Tetragonal NaSnTe2 from first principles

This crystal was modelled from KSnTe2 (I4/mcm) by replacing K by Na.

VASP relaxed the cell in r2SCAN, with PBE PAW potentials (Na_pv, Sn_d, Te), a 450 eV cutoff, Gaussian smearing of 0.1 eV. A copy was also relaxed with PBEsol (GPAW) and the machine-learned potential SevenNet-l3i5.

Computing times, on virtual CPUs of a shared AMD EPYC server
Method | k-points | One run
r2SCAN (VASP) | 6×6×6 | not given
r2SCAN (GPAW) | 6×6×6 | 4.7 min on 4 CPUs
PBEsol (GPAW) | 6×6×6 | 1.8 min on 2 CPUs
HLE17 (VASP) | 6×6×6 | not given
HSE06 (VASP) | 6×6×6 | not given
SevenNet-l3i5 | n/a | under 1 s on 1 CPU
One run is the wall time to compute the 8-atom cell from scratch, at fixed geometry with those k-points, plus any analysis of its bands, orbitals and charges, which differs between methods. HSE06 (VASP) takes its exact exchange from every second k-point along each axis.

A machine-learned potential finds that this structure, once disturbed, distorts and gains at least 21 meV per atom. The density of states is a broadened average over interpolated bands, and can be 20% or more from the value at the Fermi level itself.

Property | r2SCAN | PBEsol | SevenNet-l3i5
Formation energy (eV/atom) | −0.525 | −0.438 | −0.471
Volume per atom (Å³) | 31.91 | 29.89 | 31.16
Density of states at E_F (states/eV per atom) | 0.25 | 0.26 | n/a

It has no band gap in r2SCAN, and the states at the Fermi level are mainly Te p and Sn s. It has none in HSE06 either.

At 0 K, SevenNet-l3i5 finds it unstable, with imaginary vibration at the zone centre (down to 45i cm⁻¹).

data_NaSnTe2
_symmetry_space_group_name_H-M 'I4/mcm'
_symmetry_Int_Tables_number 140
_cell_length_a 8.291
_cell_length_b 8.291
_cell_length_c 7.428
_cell_angle_alpha 90
_cell_angle_beta 90
_cell_angle_gamma 90
loop_
_atom_site_label
_atom_site_fract_x
_atom_site_fract_y
_atom_site_fract_z
Na1 0 0 0.25
Sn1 0 0.5 0.25
Te1 0.3062 0.1938 0